Relaxed structures: In2GaAs3

One point defect at a time was put into In2GaAs3: Ga vacancy; As vacancy (next to 2 Ga and 2 In). The perfect cell has 30 atoms. Its lattice was held, and the atoms relaxed.

A neutral Ga vacancy in In2GaAs3 (I-4m2), 30-atom cell, relaxed in LDA (GPAW):
{"group": "I-4", "cell": {"a": 9.3, "c": 17.703}, "sites": [["As", "2b", 0, 0, 0.5], ["As", "4e", 0, 0, 0.1747], ["As", "8g", 0.0922, 0.32, 0.3134], ["As", "8g", 0.0999, 0.2993, 0.6739], ["As", "8g", 0.1027, 0.2992, 0.0013], ["Ga", "8g", 0.105, 0.802, 0.747], ["In", "4f", 0, 0.5, 0.5854], ["In", "8g", 0.0896, 0.7961, 0.4088], ["In", "8g", 0.1028, 0.793, 0.0902]]}

A neutral As vacancy (next to 2 Ga and 2 In) in In2GaAs3 (I-4m2), 30-atom cell, relaxed in LDA (GPAW):
29
Lattice="-4.159 -8.3179 0 8.3179 -4.159 0 -2.0795 6.2385 8.8514" pbc="T T T"
As 2.079 -10.397 0.022
In 4.189 -10.375 1.529
In 0.04 -6.26 1.545
In 4.159 -6.238 1.46
In -0.04 -2.058 1.545
In 4.129 -2.101 1.529
As -0.008 -8.342 3.13
As 4.134 -8.297 3.107
As 0 -4.159 3.107
As 4.184 -4.18 3.107
As 0.008 0.025 3.13
Ga -2.087 -4.203 4.445
Ga 2.087 -4.115 4.445
Ga 2.07 -8.173 4.471
Ga -2.07 -0.145 4.471
Ga 2.079 0 4.493
As 2.308 -2.074 5.828
As 1.851 2.074 5.828
As 2.029 -6.161 5.85
As -2.029 -2.157 5.85
In 4.716 -2.104 7.06
In -0.557 2.104 7.06
In -4.159 -2.079 7.401
In 0.139 -2.062 7.352
In 4.02 2.062 7.352
As 4.184 -0.108 8.77
As -4.103 0.087 8.82
As -0.025 0.108 8.77
As -0.056 4.072 8.82
